Relaxed structures from a DFT study of Cl on C's site in SiC (F-43m)

They can include metastable forms and reference structures, such as a clean host or a free molecule. Learned potentials proposed many of the starting structures, and made any amorphous part.

A periodic cell (C35ClSi36, charge +3), relaxed in r2SCAN:
72
Lattice="0 -4.3567 8.7134 8.7134 0 4.3567 -4.3567 8.7134 0" pbc="T T T"
Cl 1.093 1.089 1.088
C -1.109 3.29 1.079
Si -2.216 4.388 2.19
Si 0.029 6.503 2.183
Si 2.403 -0.222 2.402
Si -0.229 2.41 2.405
C 1.08 -1.105 3.288
C -1.107 1.086 3.289
C 3.288 1.1 3.285
C 1.097 3.288 3.284
C -1.091 5.446 3.272
C 3.265 5.438 3.263
C 1.09 7.62 3.267
Si 2.156 6.5 4.346
Si 0.003 0.008 4.382
Si 4.391 -0.003 4.386
Si 2.178 2.183 4.377
Si 6.513 2.179 4.359
Si -0.011 4.381 4.393
Si 4.352 4.35 4.353
Si -2.174 6.508 4.391
C 3.272 -1.087 5.447
C 1.084 1.103 5.443
C 3.267 3.269 5.444
C 5.433 5.45 5.44
C 5.451 1.099 5.455
C -1.094 3.27 5.455
C -3.276 5.437 5.451
C 1.095 5.439 5.454
C 3.247 7.609 5.455
Si 0.001 -2.179 6.513
Si 2.19 0.039 6.506
Si 6.521 0.011 6.535
Si -0.003 2.185 6.544
Si 4.355 2.189 6.536
Si -2.188 4.36 6.521
Si 2.185 4.351 6.542
Si 0.036 6.547 6.513
Si 4.354 6.516 6.535
C 1.079 -1.068 7.602
C 5.455 -1.084 7.623
C -1.09 1.089 7.626
C 3.272 1.094 7.621
C -3.262 3.246 7.607
C 1.087 3.269 7.624
C 5.442 3.271 7.628
C -1.073 5.439 7.604
C 3.266 5.449 7.624
Si 2.401 -1.953 8.488
Si 6.544 -2.173 8.709
Si 0.004 0.023 8.714
Si 4.389 0.031 8.699
Si -2.183 2.155 8.716
Si 2.18 2.182 8.704
Si 6.505 2.195 8.747
Si 0.021 4.36 8.71
Si 4.348 4.357 8.711
C 5.444 -3.261 9.79
C 3.29 -1.072 9.807
C 7.626 -1.087 9.803
C 1.099 1.084 9.794
C 5.453 1.082 9.808
C -1.071 3.248 9.793
C 3.265 3.264 9.799
Si 4.382 -2.179 10.886
Si 2.178 0.016 10.882
Si 6.541 -0.004 10.898
Si 4.343 2.147 10.861
Si 2.15 4.347 10.855
C 7.603 -3.258 11.961
C 5.447 -1.09 11.98
Si 4.13 4.133 12.844

A periodic cell (C35ClSi36, charge +1), relaxed in r2SCAN:
72
Lattice="0 -4.3567 8.7134 8.7134 0 4.3567 -4.3567 8.7134 0" pbc="T T T"
Cl 1.091 1.075 1.088
C -1.123 3.289 1.065
Si -2.213 4.374 2.187
Si 0.015 6.507 2.184
Si -0.256 2.438 2.425
Si 2.446 -0.279 2.451
C 1.062 -1.119 3.292
C -1.115 1.078 3.287
C 3.293 1.105 3.286
C 1.103 3.287 3.285
C -1.096 5.436 3.265
C 3.26 5.431 3.258
C 1.089 7.614 3.259
Si 6.513 2.18 4.347
Si 4.344 4.343 4.344
Si 2.155 6.506 4.337
Si -0.007 -0.002 4.364
Si 4.378 -0.016 4.369
Si 2.18 2.187 4.361
Si -0.019 4.365 4.376
Si -2.174 6.513 4.376
C 3.266 -1.092 5.445
C 1.081 1.1 5.431
C 3.264 3.265 5.441
C -3.278 5.431 5.45
C 1.088 5.436 5.446
C 5.428 5.449 5.435
C 5.449 1.091 5.451
C -1.099 3.262 5.452
C 3.238 7.598 5.458
Si -0.009 -2.179 6.516
Si 2.184 0.025 6.509
Si 6.525 0 6.536
Si -0.009 2.183 6.539
Si 4.349 2.186 6.534
Si -2.188 4.348 6.528
Si 2.18 4.345 6.538
Si 0.022 6.547 6.517
Si 4.345 6.522 6.536
C 1.064 -1.069 7.589
C 5.452 -1.09 7.617
C -1.096 1.085 7.618
C 3.264 1.092 7.615
C -3.264 3.234 7.597
C 1.083 3.262 7.617
C 5.431 3.266 7.621
C -1.075 5.428 7.597
C 3.261 5.441 7.618
Si 2.413 -1.931 8.455
Si 6.538 -2.176 8.698
Si -0.01 0.009 8.701
Si 4.375 0.018 8.688
Si -2.185 2.162 8.704
Si 2.173 2.178 8.696
Si 6.505 2.196 8.731
Si 0.005 4.347 8.697
Si 4.341 4.35 8.703
C 5.434 -3.268 9.782
C 3.289 -1.074 9.804
C 7.618 -1.093 9.795
C 1.092 1.074 9.791
C 5.443 1.079 9.801
C -1.07 3.236 9.776
C 3.256 3.258 9.787
Si 4.369 -2.178 10.886
Si 2.178 0 10.885
Si 6.537 -0.011 10.894
Si 4.334 2.151 10.863
Si 2.15 4.34 10.858
C 7.589 -3.257 11.949
C 5.441 -1.094 11.973
Si 4.097 4.103 12.812

A periodic cell (C35ClSi36, charge +2, atomic moments summing to 0.3 μB), relaxed in r2SCAN:
72
Lattice="0 -4.3567 8.7134 8.7134 0 4.3567 -4.3567 8.7134 0" pbc="T T T"
Cl 1.092 1.084 1.091
C -1.111 3.29 1.077
Si -2.209 4.381 2.192
Si 0.028 6.504 2.188
Si 2.432 -0.253 2.434
Si -0.233 2.419 2.414
C 1.075 -1.114 3.296
C -1.105 1.082 3.292
C 3.296 1.103 3.291
C 1.106 3.288 3.288
C -1.088 5.44 3.273
C 3.268 5.435 3.265
C 1.094 7.617 3.267
Si 2.161 6.504 4.346
Si 0.003 0.004 4.377
Si 4.39 -0.009 4.383
Si 2.184 2.186 4.374
Si 6.519 2.181 4.358
Si 4.353 4.348 4.353
Si -0.009 4.373 4.388
Si -2.168 6.51 4.389
C 1.087 1.102 5.441
C 3.272 3.267 5.447
C 5.436 5.45 5.442
C 3.274 -1.09 5.451
C 5.456 1.096 5.458
C -1.09 3.266 5.457
C -3.271 5.434 5.456
C 1.097 5.437 5.455
C 3.248 7.603 5.462
Si 0 -2.178 6.519
Si 2.191 0.032 6.512
Si 6.529 0.005 6.54
Si -0.001 2.184 6.546
Si 4.357 2.188 6.541
Si 2.189 4.347 6.545
Si -2.181 4.353 6.529
Si 0.034 6.547 6.519
Si 4.355 6.518 6.541
C 1.076 -1.067 7.6
C 5.458 -1.087 7.624
C -1.089 1.088 7.626
C 3.273 1.093 7.623
C -3.257 3.241 7.606
C 1.09 3.264 7.625
C 5.442 3.269 7.629
C -1.069 5.433 7.606
C 3.269 5.445 7.626
Si 2.412 -1.941 8.475
Si 6.545 -2.174 8.708
Si 0.001 0.017 8.712
Si 4.387 0.024 8.698
Si -2.179 2.16 8.715
Si 2.182 2.181 8.705
Si 6.511 2.196 8.743
Si 0.018 4.353 8.708
Si 4.35 4.354 8.712
C 5.443 -3.264 9.79
C 3.295 -1.073 9.81
C 7.626 -1.089 9.803
C 1.101 1.078 9.797
C 5.453 1.081 9.809
C -1.065 3.242 9.789
C 3.266 3.262 9.798
Si 4.381 -2.178 10.891
Si 2.184 0.008 10.888
Si 6.543 -0.007 10.901
Si 4.344 2.15 10.867
Si 2.155 4.344 10.861
C 7.601 -3.257 11.959
C 5.449 -1.092 11.982
Si 4.118 4.117 12.832

A periodic cell (C71ClSi72, charge +3), relaxed in r2SCAN:
144
Lattice="-8.7134 -6.535 6.535 -8.7134 -6.535 -6.535 8.7134 -6.535 6.535" pbc="T T T"
Si -6.308 -6.763 -4.128
C -7.63 -7.643 -3.248
C -5.427 -5.441 -3.249
Si -10.882 -8.709 -2.183
Si -6.526 -8.753 -2.137
Si -8.71 -6.532 -2.149
Si -4.318 -6.548 -2.139
C -11.973 -9.797 -1.092
C -7.63 -9.815 -1.078
C -3.265 -9.804 -1.088
C -9.8 -7.623 -1.09
C -5.443 -7.627 -1.084
C -3.259 -5.441 -1.078
Si -13.043 -13.066 0.002
Si -8.713 -13.065 0.007
Si -10.881 -10.889 -0.003
Si -6.534 -10.899 0.006
Si -2.206 -10.895 0.003
Si -8.714 -8.718 0.005
Si -4.358 -8.719 0.006
Si 0.003 -8.684 0.002
Si -6.536 -6.537 0.007
Si -2.172 -6.532 0.006
Si -4.362 -4.361 0.005
Si -2.214 -2.218 -0.013
C -9.805 -14.158 1.09
C -5.442 -14.158 1.09
C -11.978 -11.98 1.087
C -7.625 -11.981 1.09
C -3.271 -11.979 1.091
Cl 1.09 -11.982 1.09
C -9.805 -9.803 1.09
C -5.445 -9.803 1.089
C -1.108 -9.783 1.084
C -7.624 -7.627 1.087
C -3.277 -7.614 1.086
C 1.092 -7.621 1.087
C -5.451 -5.446 1.09
C -1.083 -5.449 1.091
C -3.273 -3.278 1.096
C 1.087 -3.271 1.089
C -1.107 -1.108 1.094
Si -10.885 -13.071 2.179
Si -6.533 -13.064 2.172
Si -2.205 -13.066 2.175
Si -13.042 -10.895 2.174
Si -8.715 -10.899 2.173
Si -4.367 -10.889 2.181
Si -10.892 -8.718 2.173
Si -6.536 -8.716 2.173
Si -2.218 -8.676 2.193
Si 2.176 -8.686 2.175
Si -8.713 -6.54 2.169
Si -4.365 -6.531 2.177
Si 0.003 -6.53 2.183
Si -2.17 -4.362 2.175
Si 2.176 -4.364 2.182
Si 0.002 -2.207 2.176
Si -0.228 -10.663 2.406
C -11.975 -14.163 3.271
C -3.263 -14.158 3.266
C -7.63 -14.148 3.257
C -9.806 -11.981 3.267
C -5.445 -11.98 3.268
C -1.108 -11.985 3.287
C -11.985 -9.803 3.266
C -7.62 -9.812 3.257
C -3.274 -9.799 3.272
C 1.095 -9.784 3.285
C -9.804 -7.628 3.262
C -5.449 -7.623 3.269
C -1.091 -7.622 3.271
C 3.266 -7.626 3.266
C -3.259 -5.451 3.259
C 1.091 -5.448 3.27
C -1.086 -3.268 3.268
C 3.269 -3.272 3.272
Si -6.524 -15.207 4.317
Si -8.725 -8.752 4.318
Si -6.539 -6.532 4.33
Si -4.316 -4.343 4.321
Si -10.884 -15.252 4.361
Si -8.715 -13.064 4.353
Si -4.357 -13.065 4.351
Si -10.892 -10.896 4.353
Si -6.535 -10.896 4.354
Si -2.216 -10.877 4.395
Si 2.176 -10.893 4.385
Si -4.365 -8.709 4.361
Si -0.01 -8.677 4.398
Si 4.349 -8.717 4.353
Si -2.177 -6.531 4.362
Si 2.18 -6.531 4.361
Si 0 -4.365 4.36
Si 4.356 -4.362 4.361
C -7.63 -16.318 5.426
C -9.801 -14.159 5.447
C -5.443 -14.154 5.443
C -7.625 -11.981 5.443
C 1.089 -11.979 5.449
C -9.803 -9.809 5.443
C -5.449 -9.802 5.448
C 3.267 -9.805 5.446
C -7.619 -7.644 5.428
C -3.271 -7.624 5.447
C 5.442 -7.629 5.442
C -5.428 -5.449 5.427
C -1.09 -5.448 5.448
C 3.271 -5.448 5.448
C -3.275 -11.986 5.455
C -1.091 -9.801 5.452
C 1.096 -7.616 5.457
Si -6.309 -17.198 6.306
Si -8.941 -6.763 6.306
Si -4.318 -15.21 6.521
Si -6.534 -13.061 6.53
Si -2.171 -13.065 6.537
Si -8.713 -10.901 6.532
Si -4.363 -10.894 6.539
Si 0.002 -10.887 6.545
Si -6.538 -8.742 6.539
Si -2.178 -8.709 6.54
Si 2.181 -8.712 6.542
Si 4.351 -6.538 6.534
C -5.427 -16.319 7.627
C -3.259 -14.148 7.628
C -5.45 -11.979 7.624
C -1.085 -11.981 7.624
C -3.259 -9.812 7.62
C 1.091 -9.801 7.626
C -5.427 -7.643 7.62
Si -4.364 -13.067 8.708
Si -2.171 -10.896 8.71
Si 2.178 -10.889 8.708
Si -4.318 -8.753 8.727
Si 0 -8.71 8.708
Si 4.357 -8.71 8.709
C -3.276 -11.976 9.792
C 1.087 -11.983 9.799
C -1.087 -9.803 9.803
C 3.271 -9.8 9.8
Si -2.216 -13.084 10.852
Si 0.003 -10.894 10.863
C -1.108 -11.976 11.962

A periodic cell (C71ClSi72, charge +1), relaxed in r2SCAN:
144
Lattice="-8.7134 -6.535 6.535 -8.7134 -6.535 -6.535 8.7134 -6.535 6.535" pbc="T T T"
Si -6.277 -6.795 -4.104
C -7.635 -7.648 -3.242
C -5.421 -5.436 -3.245
Si -10.879 -8.708 -2.185
Si -6.521 -8.744 -2.145
Si -4.327 -6.552 -2.146
C -9.804 -11.983 -1.085
C -5.442 -11.983 -1.083
C -11.968 -9.796 -1.095
C -7.627 -9.815 -1.081
C -3.268 -9.803 -1.089
C -9.798 -7.622 -1.087
C -5.443 -7.628 -1.076
C -3.261 -5.444 -1.082
Si -8.714 -13.068 0.006
Si -10.884 -10.888 -0.003
Si -6.533 -10.898 0.006
Si -2.196 -10.888 0
Si -8.714 -8.719 0.003
Si -4.357 -8.718 0.008
Si -0.002 -8.693 -0.001
Si -6.535 -6.536 0.006
Si -2.172 -6.529 0.006
Si -4.362 -4.362 0.003
Si 0 -4.365 -0.001
Si -2.207 -2.21 -0.015
C -9.804 -14.159 1.091
C -5.444 -14.159 1.09
C -11.98 -11.981 1.088
C -7.624 -11.982 1.09
C -3.268 -11.979 1.09
Cl 1.091 -11.983 1.091
C -9.804 -9.805 1.089
C -5.445 -9.805 1.09
C -1.114 -9.775 1.077
C -7.623 -7.629 1.088
C -3.276 -7.613 1.09
C 1.091 -7.623 1.088
C -5.451 -5.445 1.09
C -1.082 -5.448 1.092
C -3.273 -3.28 1.092
C 1.089 -3.268 1.091
C -1.114 -1.113 1.101
Si -8.714 -15.245 2.177
Si -10.886 -13.074 2.18
Si -6.533 -13.066 2.174
Si -2.197 -13.072 2.179
Si -13.051 -10.888 2.178
Si -8.715 -10.897 2.174
Si -4.364 -10.888 2.182
Si -10.892 -8.718 2.171
Si -6.534 -8.718 2.175
Si -2.21 -8.683 2.195
Si 2.182 -8.694 2.179
Si -8.711 -6.539 2.172
Si -4.364 -6.529 2.178
Si 0.002 -6.529 2.184
Si -2.17 -4.363 2.176
Si 2.179 -4.365 2.183
Si -0.003 -2.196 2.18
Si -0.251 -10.636 2.424
C -11.969 -14.165 3.274
C -3.267 -14.159 3.268
C -7.628 -14.148 3.261
C -9.806 -11.98 3.264
C -5.446 -11.981 3.266
C -1.112 -11.987 3.289
C -11.981 -9.803 3.267
C -7.62 -9.813 3.26
C -3.279 -9.798 3.274
C 1.1 -9.779 3.291
C -9.803 -7.63 3.254
C -5.448 -7.624 3.267
C -1.09 -7.617 3.271
C 3.268 -7.622 3.265
C -3.261 -5.449 3.262
C 1.091 -5.447 3.273
C -1.086 -3.27 3.266
C 3.269 -3.278 3.271
Si -6.521 -15.216 4.325
Si -8.727 -8.745 4.325
Si -6.534 -6.537 4.338
Si -4.325 -4.34 4.328
Si -10.88 -15.254 4.364
Si -8.716 -13.063 4.354
Si -4.357 -13.062 4.353
Si -0.001 -13.069 4.377
Si -10.891 -10.897 4.354
Si -6.533 -10.897 4.357
Si -2.207 -10.874 4.389
Si 2.181 -10.89 4.376
Si -4.367 -8.709 4.364
Si -0.012 -8.684 4.39
Si 4.348 -8.719 4.352
Si -2.176 -6.53 4.361
Si 2.183 -6.531 4.361
Si -0.002 -4.365 4.36
Si 4.355 -4.364 4.361
C -7.633 -16.313 5.421
C -9.801 -14.155 5.449
C -5.443 -14.149 5.444
C -7.625 -11.981 5.444
C 1.091 -11.98 5.445
C -9.803 -9.813 5.445
C 3.267 -9.805 5.448
C -7.616 -7.647 5.423
C -3.268 -7.624 5.447
C 5.438 -7.629 5.44
C -5.424 -5.453 5.424
C -3.272 -11.983 5.453
C -5.448 -9.804 5.451
C -1.09 -9.799 5.46
C 1.094 -7.616 5.455
Si -6.286 -17.175 6.291
Si -8.964 -6.786 6.291
Si -4.325 -15.217 6.519
Si -6.534 -13.06 6.532
Si -2.169 -13.063 6.537
Si -4.361 -10.897 6.539
Si 0.003 -10.889 6.542
Si -6.534 -8.731 6.536
Si -2.178 -8.71 6.542
Si 2.181 -8.711 6.539
Si -4.339 -6.538 6.534
Si 4.353 -6.541 6.535
C -5.421 -16.311 7.634
C -3.259 -14.147 7.624
C -5.449 -11.98 7.625
C -1.081 -11.981 7.625
C -3.259 -9.813 7.625
C 1.091 -9.799 7.626
C -5.42 -7.65 7.612
Si -4.361 -13.064 8.709
Si -2.17 -10.899 8.711
Si 2.179 -10.889 8.71
Si -4.327 -8.744 8.731
Si 4.357 -8.71 8.708
C -3.273 -11.979 9.796
C 1.089 -11.982 9.804
C -1.087 -9.805 9.801
C 3.271 -9.799 9.794
Si -2.205 -13.087 10.858
Si -0.001 -10.891 10.872
C -1.112 -11.973 11.958

A periodic cell (C71ClSi72, charge +2, atomic moments summing to 0.2 μB), relaxed in r2SCAN:
144
Lattice="-8.7134 -6.535 6.535 -8.7134 -6.535 -6.535 8.7134 -6.535 6.535" pbc="T T T"
Si -6.292 -6.779 -4.115
C -7.632 -7.646 -3.245
C -5.423 -5.439 -3.246
Si -10.88 -8.709 -2.184
Si -8.712 -6.533 -2.155
Si -6.523 -8.749 -2.141
Si -4.322 -6.55 -2.143
C -5.441 -11.983 -1.085
C -11.97 -9.798 -1.093
C -7.628 -9.815 -1.08
C -3.266 -9.803 -1.089
C -9.798 -7.623 -1.089
C -5.443 -7.628 -1.08
C -3.259 -5.442 -1.08
Si -8.713 -13.067 0.006
Si -10.882 -10.89 -0.003
Si -6.533 -10.899 0.006
Si -2.2 -10.891 0.001
Si -8.714 -8.719 0.004
Si -4.357 -8.719 0.007
Si 0.001 -8.69 0.001
Si -6.535 -6.537 0.006
Si -2.172 -6.531 0.006
Si -4.362 -4.362 0.005
Si -2.21 -2.214 -0.014
C -9.804 -14.159 1.09
C -11.979 -11.981 1.088
C -7.624 -11.982 1.09
C -3.268 -11.979 1.09
Cl 1.09 -11.982 1.09
C -9.804 -9.805 1.09
C -5.444 -9.805 1.09
C -1.111 -9.779 1.081
C -7.623 -7.628 1.087
C -3.276 -7.614 1.088
C 1.092 -7.623 1.088
C -5.451 -5.446 1.09
C -1.082 -5.449 1.092
C -3.272 -3.28 1.094
C 1.089 -3.269 1.09
C -1.11 -1.111 1.098
Si -10.885 -13.073 2.18
Si -6.533 -13.065 2.173
Si -2.2 -13.069 2.177
Si -13.047 -10.892 2.176
Si -8.714 -10.898 2.174
Si -4.365 -10.889 2.182
Si -10.892 -8.718 2.172
Si -6.535 -8.717 2.174
Si -2.213 -8.68 2.194
Si 2.18 -8.691 2.177
Si -8.711 -6.54 2.171
Si -4.364 -6.531 2.177
Si 0.003 -6.53 2.184
Si -2.17 -4.363 2.176
Si 2.178 -4.365 2.182
Si 0 -2.202 2.179
Si -0.239 -10.65 2.415
C -11.972 -14.164 3.273
C -3.264 -14.159 3.267
C -7.628 -14.149 3.259
C -9.806 -11.981 3.266
C -5.445 -11.981 3.267
C -1.109 -11.987 3.288
C -11.982 -9.803 3.267
C -7.62 -9.813 3.259
C -3.276 -9.799 3.273
C 1.098 -9.782 3.288
C -9.803 -7.629 3.258
C -5.448 -7.624 3.268
C -1.09 -7.62 3.271
C 3.268 -7.624 3.266
C -3.26 -5.451 3.26
C 1.092 -5.448 3.272
C -1.085 -3.27 3.267
C 3.27 -3.275 3.271
Si -6.522 -15.212 4.322
Si -8.725 -8.749 4.322
Si -6.536 -6.535 4.334
Si -4.321 -4.342 4.325
Si -10.882 -15.254 4.362
Si -8.715 -13.064 4.354
Si -4.356 -13.064 4.352
Si -10.891 -10.897 4.354
Si -6.534 -10.897 4.355
Si -2.211 -10.876 4.392
Si 2.179 -10.892 4.38
Si -4.366 -8.71 4.363
Si -0.01 -8.681 4.393
Si 4.349 -8.718 4.353
Si -2.176 -6.531 4.361
Si 2.182 -6.532 4.361
Si 0 -4.365 4.36
Si 4.356 -4.364 4.361
C -7.632 -16.316 5.424
C -9.801 -14.158 5.448
C -5.442 -14.152 5.444
C -7.624 -11.981 5.444
C 1.09 -11.98 5.447
C -9.803 -9.811 5.444
C -5.448 -9.804 5.449
C 3.268 -9.805 5.447
C -7.616 -7.646 5.425
C -3.269 -7.624 5.447
C 5.441 -7.629 5.441
C -5.425 -5.452 5.426
C -1.09 -5.449 5.449
C -3.273 -11.985 5.454
C -1.09 -9.801 5.455
C 1.095 -7.617 5.456
Si -6.296 -17.185 6.298
Si -8.953 -6.777 6.297
Si -4.321 -15.214 6.52
Si -6.534 -13.061 6.531
Si -2.169 -13.065 6.537
Si -8.713 -10.901 6.534
Si -4.361 -10.896 6.539
Si 0.003 -10.889 6.543
Si -6.535 -8.736 6.537
Si -2.177 -8.71 6.54
Si 2.182 -8.712 6.541
Si -4.334 -6.535 6.535
Si 4.353 -6.54 6.535
C -5.423 -16.315 7.631
C -3.258 -14.148 7.626
C -5.449 -11.98 7.624
C -1.082 -11.981 7.624
C -3.258 -9.813 7.622
C 1.091 -9.801 7.626
C -5.422 -7.647 7.616
C 3.271 -7.624 7.625
Si -4.362 -13.066 8.709
Si -2.17 -10.898 8.71
Si 2.179 -10.89 8.709
Si -4.322 -8.749 8.728
Si 0 -8.71 8.71
Si 4.358 -8.711 8.709
C -3.274 -11.978 9.794
C 1.089 -11.983 9.802
C -1.087 -9.804 9.802
C 3.271 -9.8 9.797
Si -2.21 -13.086 10.855
Si 0.001 -10.893 10.868
C -1.11 -11.975 11.96

A periodic cell (C35ClSi36, charge +3), relaxed in HSE06:
72
Lattice="0 -4.3567 8.7134 8.7134 0 4.3567 -4.3567 8.7134 0" pbc="T T T"
Cl 1.089 1.091 1.09
C -1.109 3.29 1.085
Si -2.218 4.39 2.189
Si 0.031 6.5 2.184
Si 2.403 -0.222 2.403
Si -0.225 2.404 2.4
C 1.085 -1.105 3.289
C -1.106 1.091 3.29
C 3.288 1.095 3.285
C 1.091 3.286 3.285
C -1.091 5.444 3.274
C 3.264 5.436 3.261
C 1.091 7.619 3.265
Si 2.154 6.498 4.345
Si 0.003 0.008 4.38
Si 4.394 -0.004 4.387
Si 2.177 2.182 4.378
Si 6.515 2.18 4.36
Si 4.351 4.348 4.353
Si -0.011 4.382 4.396
Si -2.172 6.507 4.394
C 3.274 -1.086 5.448
C 1.081 1.104 5.443
C 3.266 3.268 5.443
C 5.432 5.451 5.438
C 3.249 7.609 5.449
C 5.453 1.099 5.455
C -1.096 3.271 5.457
C -3.275 5.438 5.453
C 1.096 5.439 5.454
Si 0.001 -2.179 6.515
Si 2.189 0.041 6.504
Si 6.525 0.012 6.532
Si -0.004 2.186 6.545
Si 4.355 2.191 6.536
Si -2.187 4.361 6.524
Si 2.186 4.351 6.543
Si 0.04 6.549 6.511
Si 4.355 6.518 6.533
C 1.085 -1.068 7.603
C 5.457 -1.081 7.62
C -1.091 1.09 7.628
C 3.272 1.094 7.62
C -3.267 3.246 7.607
C 1.086 3.269 7.625
C 5.442 3.273 7.629
C -1.072 5.445 7.605
C 3.269 5.45 7.622
Si 2.4 -1.953 8.489
Si 6.545 -2.173 8.707
Si 0.003 0.022 8.714
Si 4.391 0.033 8.698
Si -2.184 2.157 8.717
Si 2.179 2.181 8.703
Si 6.502 2.196 8.748
Si 0.02 4.36 8.711
Si 4.347 4.358 8.712
C 5.442 -3.259 9.788
C 3.289 -1.072 9.803
C 7.627 -1.088 9.803
C 1.099 1.082 9.794
C 5.453 1.081 9.81
C -1.071 3.248 9.798
C 3.263 3.263 9.798
Si 4.38 -2.179 10.885
Si 2.176 0.013 10.883
Si 6.542 -0.006 10.899
Si 4.341 2.145 10.859
Si 2.148 4.348 10.852
C 7.603 -3.262 11.961
C 5.446 -1.092 11.98
Si 4.133 4.137 12.846

A periodic cell (C35ClSi36, charge +2, net moment 1 μB), relaxed in HSE06:
72
Lattice="0 -4.3567 8.7134 8.7134 0 4.3567 -4.3567 8.7134 0" pbc="T T T"
Cl 1.095 1.085 1.093
C -1.11 3.289 1.082
Si -2.211 4.382 2.192
Si 0.028 6.503 2.189
Si 2.432 -0.252 2.433
Si -0.23 2.417 2.412
C 1.08 -1.113 3.295
C -1.104 1.089 3.293
C 3.296 1.099 3.29
C 1.101 3.288 3.289
C -1.089 5.44 3.275
C 3.267 5.432 3.264
C 1.096 7.616 3.268
Si 2.161 6.501 4.346
Si 0.004 0.004 4.376
Si 4.391 -0.009 4.383
Si 2.184 2.186 4.372
Si 6.52 2.181 4.358
Si 4.353 4.346 4.353
Si -0.01 4.373 4.391
Si -2.168 6.51 4.39
C 1.087 1.103 5.44
C 3.269 3.267 5.448
C 5.434 5.452 5.443
C 3.276 -1.09 5.452
C 5.458 1.094 5.458
C -1.093 3.269 5.46
C -3.271 5.434 5.457
C 1.096 5.438 5.453
C 3.248 7.605 5.456
Si 0.001 -2.179 6.521
Si 2.192 0.035 6.509
Si 6.532 0.008 6.541
Si -0.002 2.184 6.546
Si 4.359 2.189 6.538
Si 2.186 4.349 6.545
Si -2.185 4.353 6.533
Si 0.038 6.548 6.519
Si 4.354 6.522 6.54
C 1.083 -1.068 7.599
C 5.461 -1.085 7.623
C -1.088 1.086 7.628
C 3.274 1.094 7.62
C -3.264 3.239 7.607
C 1.089 3.266 7.626
C 5.441 3.27 7.63
C -1.07 5.438 7.604
C 3.27 5.446 7.625
Si 2.41 -1.944 8.478
Si 6.546 -2.174 8.708
Si 0.003 0.014 8.712
Si 4.39 0.027 8.697
Si -2.18 2.159 8.714
Si 2.181 2.179 8.704
Si 6.509 2.197 8.746
Si 0.015 4.354 8.708
Si 4.348 4.353 8.713
C 5.441 -3.263 9.79
C 3.295 -1.072 9.803
C 7.629 -1.09 9.804
C 1.1 1.077 9.798
C 5.454 1.081 9.81
C -1.066 3.241 9.793
C 3.264 3.26 9.797
Si 4.378 -2.178 10.89
Si 2.183 0.005 10.887
Si 6.545 -0.008 10.9
Si 4.342 2.146 10.864
Si 2.152 4.344 10.859
C 7.6 -3.262 11.959
C 5.449 -1.093 11.981
Si 4.12 4.121 12.835

A periodic cell (C35ClSi36, charge +1), relaxed in HSE06:
72
Lattice="0 -4.3567 8.7134 8.7134 0 4.3567 -4.3567 8.7134 0" pbc="T T T"
Cl 1.086 1.079 1.084
C -1.122 3.288 1.069
Si -2.213 4.374 2.187
Si 0.014 6.506 2.186
Si -0.25 2.434 2.419
Si 2.449 -0.282 2.453
C 1.066 -1.119 3.292
C -1.113 1.086 3.286
C 3.293 1.101 3.286
C 1.1 3.288 3.283
C -1.097 5.434 3.267
C 3.259 5.428 3.256
C 1.09 7.611 3.261
Si 6.514 2.18 4.347
Si 4.344 4.343 4.344
Si 2.157 6.504 4.337
Si -0.007 -0.001 4.362
Si 4.378 -0.018 4.369
Si 2.181 2.188 4.357
Si -0.019 4.365 4.377
Si -2.173 6.514 4.377
C 3.268 -1.094 5.448
C 1.081 1.101 5.429
C 3.263 3.265 5.442
C 1.087 5.437 5.445
C 5.427 5.452 5.437
C 5.451 1.09 5.451
C -1.099 3.265 5.454
C -3.276 5.431 5.452
C 3.238 7.6 5.454
Si -0.009 -2.178 6.516
Si 2.185 0.026 6.507
Si 6.528 0.003 6.538
Si -0.011 2.182 6.54
Si 4.35 2.188 6.533
Si -2.188 4.346 6.531
Si 2.179 4.346 6.538
Si 0.025 6.547 6.518
Si 4.343 6.525 6.537
C 1.069 -1.069 7.589
C 5.453 -1.088 7.616
C -1.097 1.084 7.619
C 3.265 1.093 7.613
C -3.271 3.234 7.597
C 1.082 3.261 7.617
C 5.431 3.268 7.622
C -1.077 5.432 7.596
C 3.26 5.442 7.62
Si 2.41 -1.936 8.457
Si 6.537 -2.174 8.699
Si -0.009 0.008 8.702
Si 4.378 0.02 8.687
Si -2.186 2.163 8.703
Si 2.173 2.178 8.696
Si 6.505 2.198 8.734
Si 0.001 4.346 8.696
Si 4.34 4.35 8.703
C 5.431 -3.269 9.781
C 3.29 -1.075 9.795
C 7.619 -1.092 9.795
C 1.092 1.072 9.792
C 5.444 1.082 9.801
C -1.071 3.234 9.78
C 3.255 3.258 9.787
Si 4.366 -2.177 10.885
Si 2.18 -0.004 10.883
Si 6.536 -0.011 10.894
Si 4.333 2.149 10.862
Si 2.147 4.338 10.857
C 7.59 -3.262 11.948
C 5.441 -1.095 11.974
Si 4.098 4.104 12.815
